Orthorhombic Fe2Al5Ge5 from first principles

The starting structure is that of V2Al5Ge5 (Cmcm), with V replaced by Fe.

VASP relaxed the atoms and the lattice in PBE, with PBE PAW potentials (Al, Fe_pv, Ge_d), a 520 eV cutoff, Gaussian smearing of 0.1 eV and 5×5×3 k-points along the computed cell's own vectors. The spins are collinear and spin–orbit coupling is left out, so no moment has an orbital part. An atom's moment is the part within a sphere round it, so the atoms' moments needn't add up to the cell's. In a test, such moments on V to Ni lay typically 0.2 to 0.4 μB from measured ordered moments. In a test, a search of spin orders like the one below ended with antiparallel spins for three in four known antiferromagnets, and with parallel ones for seven in eight ferromagnets.

Computing times, on virtual CPUs of a shared server
Method | k-points | Work | Runs | Total CPU time
PBE (VASP) | 5×5×3 | 1 cell of 24 atoms, relaxed | 7 | 11 h
A total includes any relaxation, mostly from another method's geometry, and further runs for band edges, spin states, other properties or references, whose cells and meshes can differ.

The PBE formation energy is against the pure elements, each relaxed by the same method, and has no fitted corrections. In a test on known compounds, such values lay typically 0.05 eV per atom from measured enthalpies, and over 0.18 in one case of ten. It doesn't show whether the crystal is stable against other compounds.

Property | Method and value
Net spin moment of the 24-atom cell | PBE gives 0.00 μB
Formation energy | PBE gives −0.020 eV/atom
Volume | PBE gives 16.06 Å³ per atom

In PBE the state given has antiparallel spins that cancel, and no gap or one of under 0.1 eV. Its spins started with sizes of 3 μB on Fe. The crystal was first relaxed from a start with parallel spins, and two other patterns of signs were then tried at that geometry. The lower lay 4 meV per atom of Fe below the first state, so it was relaxed in its turn and is the one given. The first had parallel spins, with a net moment of 0.54 μB for this cell. So small a difference leaves the true order open. The relaxation kept the symmetry of the atoms and their starting spins. Any distortions of under 0.02 Å were then averaged out.

The crystal is orthorhombic (Cmcm). Its 24-atom cell in extended XYZ format, in Å:
24
Lattice="2.7368 -6.2162 0 2.7368 6.2162 0 0 0 11.3273" pbc="T T T"
Al 2.737 2.794 8.495
Al 2.737 -2.794 2.832
Al 2.737 -2.047 6.305
Al 2.737 2.047 0.642
Al 2.737 2.047 5.022
Al 2.737 -2.047 10.686
Al 2.737 -5.669 7.146
Al 2.737 5.669 1.482
Al 2.737 5.669 4.181
Al 2.737 -5.669 9.845
Fe 4.105 -1.237 8.495
Fe 1.369 1.237 2.832
Fe 4.105 1.237 2.832
Fe 1.369 -1.237 8.495
Ge 2.737 -3.397 8.495
Ge 2.737 3.397 2.832
Ge 2.737 4.292 6.355
Ge 2.737 -4.292 0.691
Ge 2.737 -4.292 4.972
Ge 2.737 4.292 10.636
Ge 2.737 0.481 7.169
Ge 2.737 -0.481 1.505
Ge 2.737 -0.481 4.158
Ge 2.737 0.481 9.822

Spin moments in μB, in the same order of atoms:
PBE: 0.00 0.00 0.00 0.00 0.00 0.00 0.00 0.00 0.00 0.00 0.91 0.91 −0.91 −0.91 0.00 0.00 0.00 0.00 0.00 0.00 0.00 0.00 0.00 0.00